Crystal record: Ti2ZnO (Cmcm)

Ti2ZnO was derived from Ti2ZnN (Cmcm) by replacing N by O.

Method
The geometry is from r2SCAN (VASP, 520 eV cutoff) under symmetry constraints. Single-point runs followed with SG4 (VASP). Values from PBEsol (VASP) and the machine-learned potential SevenNet-0 follow a separate relaxation.

Computing times, on virtual CPUs of a shared Intel Xeon server
Method | k-points | One run
r2SCAN (VASP) | 12×9×12 | not given
r2SCAN (GPAW) | 12×9×12 | 33 min on 8 CPUs
PBEsol (VASP) | 12×9×12 | not given
SG4 (VASP) | 12×9×12 | not given
SevenNet-0 | n/a | under 1 s on 1 CPU
PBEsol+DMFT (w2dynamics) | 12×8×12 | not given
One run is the wall time to compute the 8-atom cell from scratch, at fixed geometry with those k-points, plus any analysis of its bands, orbitals and charges, which differs between methods. DMFT's k-points and times are for primitive cells, which can have fewer atoms, and one run covers its bands and all the iterations of its loop.

SG4 is a GGA for solids, built on the semiclassical atom's expansion to fourth order. The density of states is a broadened average over interpolated bands, and can be 20% or more from the value at the Fermi level itself.

Structure
Orthorhombic, Cmcm (No. 63), with a = 2.914 Å, b = 16.838 Å, c = 4.089 Å
O 4c (0, 0.2960, 1/4)
Ti 4c (0, 0.1087, 3/4), 4c (0, 0.6996, 1/4)
Zn 4c (0, 0.5401, 1/4)

Properties
Method | Formation energy (eV/atom) | Volume per atom (Å³) | Bulk modulus (GPa) | Density of states within 0.4 eV of E_F (states/eV per atom)
r2SCAN | −1.481 | 12.54 | n/a | 0.64
PBEsol | −1.455 | 12.29 | n/a | 0.70
SevenNet-0 | −1.326 | 12.62 | 121 | n/a
SG4 | n/a | n/a | n/a | 0.70

It has no band gap in r2SCAN, and the states at the Fermi level are mainly Ti d. Dynamical mean-field theory (PBEsol+DMFT in w2dynamics; U = 4.6 eV and J = 0.57 eV on Ti d; a static U of 8 eV on O p) describes the paramagnet at 600 K. Such results depend on U and J, and some true Mott insulators stay metals. The paramagnet is a Fermi liquid. It has a mass enhancement of 1.3 and no large unscreened d moment.

Stability
At 0 K, SevenNet-0 finds no imaginary vibration in a supercell of 64 atoms.